Relaxed structures: La3AgSiS7

The amount of P in La3AgSiS7 was varied, by putting it in place of one S atom (site 1 of 3) in cells of 48 and 24 atoms. In each cell the atoms and the lattice relaxed.

La3AgSiS7 (P63), relaxed in PBE (VASP):
{"group": "P6_3", "cell": {"a": 10.49, "c": 5.835}, "sites": [["Ag", "2a", 0, 0, 0.0781], ["La", "6c", 0.1213, 0.3591, 0.1159], ["S", "2b", "1/3", "2/3", 0.3417], ["S", "6c", 0.0875, 0.2646, 0.6032], ["S", "6c", 0.1185, 0.5932, 0.8472], ["Si", "2b", "1/3", "2/3", 0.7044]]}

P substituting for S (site 1 of 3) in La3AgSiS7 (P63), 3.57% P, spin-polarized, relaxed in PBE (VASP):
{"group": "P3", "cell": {"a": 10.482, "c": 11.712}, "sites": [["Ag", "1a", 0, 0, 0.0376], ["Ag", "1a", 0, 0, 0.2872], ["Ag", "1a", 0, 0, 0.5375], ["Ag", "1a", 0, 0, 0.7878], ["La", "3d", 0.1201, 0.3584, 0.0566], ["La", "3d", 0.1213, 0.3591, 0.5584], ["La", "3d", 0.3593, 0.2378, 0.8079], ["La", "3d", 0.3596, 0.2391, 0.3083], ["P", "1b", "1/3", "2/3", 0.1682], ["S", "1b", "1/3", "2/3", 0.6713], ["S", "1c", "2/3", "1/3", 0.4217], ["S", "1c", "2/3", "1/3", 0.9218], ["S", "3d", 0.0877, 0.2646, 0.801], ["S", "3d", 0.0881, 0.2652, 0.3009], ["S", "3d", 0.1175, 0.5935, 0.4275], ["S", "3d", 0.1184, 0.5933, 0.9228], ["S", "3d", 0.2648, 0.1765, 0.5513], ["S", "3d", 0.2649, 0.1775, 0.0511], ["S", "3d", 0.5249, 0.1185, 0.174], ["S", "3d", 0.5253, 0.1186, 0.6742], ["Si", "1b", "1/3", "2/3", 0.3546], ["Si", "1b", "1/3", "2/3", 0.8516], ["Si", "1c", "2/3", "1/3", 0.1027], ["Si", "1c", "2/3", "1/3", 0.6026]]}

P substituting for S (site 1 of 3) in La3AgSiS7 (P63), 7.14% P, spin-polarized, relaxed in PBE (VASP):
{"group": "P3", "cell": {"a": 10.501, "c": 5.855}, "sites": [["Ag", "1a", 0, 0, 0.0755], ["Ag", "1a", 0, 0, 0.5753], ["La", "3d", 0.1196, 0.3594, 0.6151], ["La", "3d", 0.3569, 0.2389, 0.1127], ["P", "1c", "2/3", "1/3", 0.336], ["S", "1b", "1/3", "2/3", 0.8437], ["S", "3d", 0.0865, 0.2644, 0.1022], ["S", "3d", 0.1192, 0.5946, 0.3486], ["S", "3d", 0.2646, 0.1776, 0.6015], ["S", "3d", 0.5238, 0.1183, 0.8537], ["Si", "1b", "1/3", "2/3", 0.2055], ["Si", "1c", "2/3", "1/3", 0.7085]]}
